Hexagonal MgIr6Ga6 from first principles

This crystal was built from MgCo6Ge6 (P6/mmm) by replacing Ge by Ga, then replacing Co by Ir.

Quantum ESPRESSO relaxed the cell in PBEsol, with GBRV 1.5 ultrasoft PBEsol pseudopotentials, cutoffs of 50 Ry for the orbitals and 400 Ry for the density, and Gaussian smearing of 0.1 eV. A copy was also relaxed with the machine-learned potential MACE-MPA-0.

Computing times, on virtual CPUs of a shared server
Method | k-points | One run
PBEsol (Quantum ESPRESSO) | 8×8×4 | 3.3 min on 8 CPUs
SCAN (VASP) | 8×8×4 | not given
MACE-MPA-0 | n/a | under 1 s on 1 CPU
One run is the wall time to compute the 13-atom cell from scratch, at fixed geometry with those k-points, plus any analysis of its bands, orbitals and charges, which differs between methods.

A machine-learned potential finds that this structure, once disturbed, distorts and gains at least 57 meV per atom. The density of states is a broadened average over interpolated bands, and can be 20% or more from the value at the Fermi level itself.

data_MgIr6Ga6
_symmetry_space_group_name_H-M 'P6/mmm'
_symmetry_Int_Tables_number 191
_cell_length_a 5.394
_cell_length_b 5.394
_cell_length_c 8.041
_cell_angle_alpha 90
_cell_angle_beta 90
_cell_angle_gamma 120
loop_
_atom_site_label
_atom_site_fract_x
_atom_site_fract_y
_atom_site_fract_z
Mg1 0 0 0
Ir1 0 0.5 0.2472
Ga1 0.3333 0.6667 0.5
Ga2 0.3333 0.6667 0
Ga3 0 0 0.3444

Property | Method and value
Formation energy (eV/atom) | PBEsol gives −0.270, MACE-MPA-0 gives −0.274
Volume per atom (Å³) | PBEsol gives 15.58, MACE-MPA-0 gives 16.14
Bulk modulus (GPa) | MACE-MPA-0 gives 172
Density of states within 0.4 eV of E_F (states/eV per atom) | PBEsol gives 0.62

It has no band gap in PBEsol, and the states at the Fermi level are mainly Ir d.

At 0 K, MACE-MPA-0 finds it unstable, with imaginary vibration at the zone centre (down to 79i cm⁻¹).